Computed properties of HfTiAg3 (P4mm)

HfTiAg3 was derived from Ti2Cu3 (P4/nmm) by making a 1 + 1 superlattice of Ti and Hf (100) planes, then replacing Cu by Ag.

VASP relaxed the cell in PBEsol, with PBE PAW potentials (Ti_sv, Ag, Hf_pv), a 500 eV cutoff, Gaussian smearing of 0.1 eV. That geometry also served for r2SCAN (VASP). A copy was also relaxed with the machine-learned potential PET-OMat-S.

Computing times, on virtual CPUs of a shared Intel Xeon server
Method | k-points | One run
PBEsol (VASP) | 10×10×2 | not given
r2SCAN (VASP) | 10×10×2 | not given
SCAN+rVV10 (VASP) | 10×10×2 | not given
PET-OMat-S | n/a | under 1 s on 1 CPU
PBEsol+DMFT (w2dynamics) | 10×10×2 | 20 min on 8 CPUs
One run is the wall time to compute the 10-atom cell from scratch, at fixed geometry with those k-points, plus any analysis of its bands, orbitals and charges, which differs between methods. DMFT's k-points and times are for primitive cells, which can have fewer atoms, and one run covers its bands and all the iterations of its loop.

The density of states is a broadened average over interpolated bands, and can be 20% or more from the value at the Fermi level itself. The spins were started parallel, and another order may lie lower.

The crystal is tetragonal (P4mm). Its primitive cell in fractional coordinates:
a, b, c = 3.39, 3.39, 15.091 Å; α, β, γ = 90°, 90°, 90°
Hf 0 0.5 0.0549
Hf 0 0.5 0.6466
Ti 0.5 0 0.9427
Ti 0.5 0 0.3517
Ag 0 0.5 0.2577
Ag 0.5 0 0.7493
Ag 0 0.5 0.4478
Ag 0.5 0 0.5423
Ag 0 0.5 0.8467
Ag 0.5 0 0.1604

At 0 K, PET-OMat-S finds no imaginary vibration in a supercell of 40 atoms.

Property | Method and value
Formation energy (eV/atom) | PBEsol gives −0.056, PET-OMat-S gives −0.027
Spin moment per atom (μB) | PBEsol gives 0.04, r2SCAN gives 0.10
Volume per atom (Å³) | PBEsol gives 17.34, PET-OMat-S gives 18.18
Bulk modulus (GPa) | PET-OMat-S gives 114
Density of states at E_F (states/eV per atom) | PBEsol gives 0.50, r2SCAN gives 0.38

It has no band gap in PBEsol, and the states at the Fermi level are mainly Ti d and Hf d. Dynamical mean-field theory (PBEsol+DMFT in w2dynamics; U = 3.7 eV and J = 0.57 eV on Ti d) describes the paramagnet at 600 K. Such results depend on U and J. The paramagnet is a Fermi liquid. It has a mass enhancement of 1.4 and no large unscreened d moment.